Crystal record: HfPd2Te6 (R-3)

HfPd2Te6 was modelled from PdTe2 (P-3m1) by replacing 33.3% of the Pd by Hf in an ordered pattern.

Method
VASP relaxed the cell in PBEsol, with PBE PAW potentials (Pd, Te, Hf_pv), a 450 eV cutoff, Gaussian smearing of 0.1 eV. A copy was also relaxed with the machine-learned potential PET-OMAD-S and LDA (GPAW).

Computing times, on virtual CPUs of a shared Intel Xeon server
Method | k-points | One run
PBEsol (VASP) | 6×6×6 | not given
LDA (GPAW) | 6×6×6 | 3.1 min on 4 CPUs
PET-OMAD-S | n/a | under 1 s on 1 CPU
PBEsol+DMFT (w2dynamics) | 6×6×6 | not given
One run is the wall time to compute the 9-atom cell from scratch, at fixed geometry with those k-points, plus any analysis of its bands, orbitals and charges, which differs between methods. DMFT's k-points and times are for primitive cells, which can have fewer atoms, and one run covers its bands and all the iterations of its loop.

A machine-learned potential finds that this structure, once disturbed, distorts and gains at least 6 meV per atom. The density of states is a broadened average over interpolated bands, and can be 20% or more from the value at the Fermi level itself.

Structure
data_HfPd2Te6
_symmetry_space_group_name_H-M 'R-3'
_symmetry_Int_Tables_number 148
_cell_length_a 6.843
_cell_length_b 6.843
_cell_length_c 17.346
_cell_angle_alpha 90
_cell_angle_beta 90
_cell_angle_gamma 120
loop_
_atom_site_label
_atom_site_fract_x
_atom_site_fract_y
_atom_site_fract_z
Hf1 0 0 0
Pd1 0 0 0.3348
Te1 0.351 0.0052 0.0898

Stability
At 0 K, PBEsol finds it unstable, with imaginary vibration at the zone centre (down to 48i cm⁻¹).

Properties
Formation energy (eV/atom): PBEsol gives −0.386, PET-OMAD-S gives −0.381, LDA gives −0.398
Volume per atom (Å³): PBEsol gives 26.05, PET-OMAD-S gives 25.88, LDA gives 25.21
Bulk modulus (GPa): PBEsol gives 43, PET-OMAD-S gives 36
Density of states within 0.4 eV of E_F (states/eV per atom): PBEsol gives 0.55, LDA gives 0.54
Shear modulus (GPa): PBEsol gives 11, PET-OMAD-S gives 9

It has no band gap in PBEsol, and the states at the Fermi level are mainly Te p and Pd d. BEEF-vdW in the program VASP disagrees on the volume per atom, giving 29.25 Å³. Dynamical mean-field theory (PBEsol+DMFT in w2dynamics; U = 5.1 eV and J = 0.7 eV on Pd d; a static U of 2 eV on Te p) describes the paramagnet at 600 K. Such results depend on U and J, and some true Mott insulators stay metals. The paramagnet is a Fermi liquid. It has a mass enhancement of 1.0 and no large unscreened d moment.